Relaxed structures: HfZrNbS6

Sheets with different numbers of (0001) layers were taken from layered HfZrNbS6, stacked as in the bulk. Each sheet stands free in vacuum, and its atoms and in-plane lattice relaxed.

HfZrNbS6 (P312), relaxed in rVV10:
{"group": "P312", "cell": {"a": 6.211, "c": 5.855}, "sites": [["Hf", "1e", "2/3", "1/3", 0], ["Nb", "1c", "1/3", "2/3", 0], ["S", "6l", 0.0059, 0.3423, 0.2555], ["Zr", "1a", 0, 0, 0]]}

A sheet of HfZrNbS6 (P312), 1 layer, relaxed in r2SCAN+D3(BJ):
9
Lattice="6.1605 0 0 -3.0802 5.3351 0 0 0 15.992" pbc="T T F"
S 2.008 0.019 6.52
S 5.14 1.729 6.52
S 2.093 3.587 6.52
Nb 0 0 7.996
Hf 3.08 1.778 7.996
Zr 0 3.557 7.996
S 4.153 0.019 9.472
S 1.02 1.729 9.472
S 4.068 3.587 9.472

A sheet of HfZrNbS6 (P312), 1 layer, relaxed in rVV10:
9
Lattice="6.2182 0 0 -3.1091 5.3851 0 0 0 15.992" pbc="T T F"
S 2.028 0.017 6.502
S 5.189 1.748 6.502
S 2.11 3.62 6.502
Nb 0 0 7.996
Hf 3.109 1.795 7.996
Zr 0 3.59 7.996
S 4.19 0.017 9.49
S 1.029 1.748 9.49
S 4.109 3.62 9.49

A sheet of HfZrNbS6 (P312), 2 layers, relaxed in r2SCAN+D3(BJ):
18
Lattice="6.1525 0 0 -3.0762 5.3282 0 0 0 21.8484" pbc="T T F"
S 2.001 0.019 6.513
S 5.136 1.723 6.513
S 2.092 3.586 6.513
Nb 0 0 8.015
Hf 3.076 1.776 7.978
Zr 0 3.552 7.979
S 4.145 0.019 9.466
S 1.02 1.729 9.466
S 4.064 3.58 9.466
S 2.007 0.019 12.383
S 5.133 1.729 12.383
S 2.089 3.58 12.383
Nb 0 0 13.834
Hf 3.076 1.776 13.87
Zr 0 3.552 13.87
S 4.152 0.019 15.336
S 1.016 1.723 15.336
S 4.06 3.586 15.336

A sheet of HfZrNbS6 (P312), 2 layers, relaxed in rVV10:
18
Lattice="6.2142 0 0 -3.1071 5.3817 0 0 0 21.8484" pbc="T T F"
S 2.02 0.017 6.496
S 5.189 1.741 6.496
S 2.112 3.623 6.496
Nb 0 0 8.027
Hf 3.107 1.794 7.974
Zr 0 3.588 7.973
S 4.183 0.016 9.487
S 1.03 1.751 9.487
S 4.108 3.615 9.487
S 2.031 0.016 12.362
S 5.185 1.751 12.362
S 2.106 3.615 12.362
Nb 0 0 13.822
Hf 3.107 1.794 13.875
Zr 0 3.588 13.875
S 4.194 0.017 15.352
S 1.025 1.741 15.352
S 4.103 3.623 15.352

A sheet of HfZrNbS6 (P312), 4 layers, relaxed in r2SCAN+D3(BJ):
36
Lattice="6.1483 0 0 -3.0742 5.3246 0 0 0 33.5611" pbc="T T F"
S 1.999 0.019 6.51
S 5.133 1.722 6.51
S 2.091 3.584 6.51
Nb 0 0 8.014
Hf 3.074 1.775 7.976
Zr 0 3.55 7.977
S 4.142 0.019 9.465
S 1.019 1.728 9.465
S 4.061 3.578 9.465
S 2.002 0.018 12.375
S 5.131 1.724 12.375
S 2.089 3.582 12.375
Nb 0 0 13.852
Hf 3.074 1.775 13.851
Zr 0 3.55 13.852
S 4.147 0.018 15.328
S 1.017 1.724 15.328
S 4.059 3.582 15.328
S 2.002 0.018 18.234
S 5.131 1.724 18.234
S 2.089 3.582 18.234
Nb 0 0 19.709
Hf 3.074 1.775 19.71
Zr 0 3.55 19.709
S 4.146 0.018 21.186
S 1.017 1.724 21.186
S 4.059 3.582 21.186
S 2.006 0.019 24.096
S 5.129 1.728 24.096
S 2.087 3.578 24.096
Nb 0 0 25.547
Hf 3.074 1.775 25.585
Zr 0 3.55 25.584
S 4.149 0.019 27.051
S 1.016 1.722 27.051
S 4.058 3.584 27.051

A sheet of HfZrNbS6 (P312), 4 layers, relaxed in rVV10:
36
Lattice="6.2127 0 0 -3.1063 5.3803 0 0 0 33.5611" pbc="T T F"
S 2.019 0.017 6.495
S 5.188 1.74 6.495
S 2.111 3.623 6.495
Nb 0 0 8.029
Hf 3.106 1.793 7.972
Zr 0 3.587 7.971
S 4.182 0.016 9.486
S 1.03 1.75 9.486
S 4.107 3.614 9.486
S 2.025 0.016 12.356
S 5.186 1.745 12.356
S 2.108 3.619 12.356
Nb 0 0 13.853
Hf 3.106 1.793 13.852
Zr 0 3.587 13.852
S 4.188 0.017 15.348
S 1.026 1.745 15.348
S 4.104 3.619 15.348
S 2.024 0.017 18.213
S 5.186 1.745 18.213
S 2.108 3.619 18.213
Nb 0 0 19.708
Hf 3.106 1.793 19.709
Zr 0 3.587 19.709
S 4.188 0.016 21.205
S 1.027 1.745 21.205
S 4.104 3.619 21.205
S 2.031 0.016 24.075
S 5.183 1.75 24.075
S 2.105 3.614 24.075
Nb 0 0 25.532
Hf 3.106 1.793 25.589
Zr 0 3.587 25.59
S 4.193 0.017 27.066
S 1.024 1.74 27.066
S 4.101 3.623 27.066
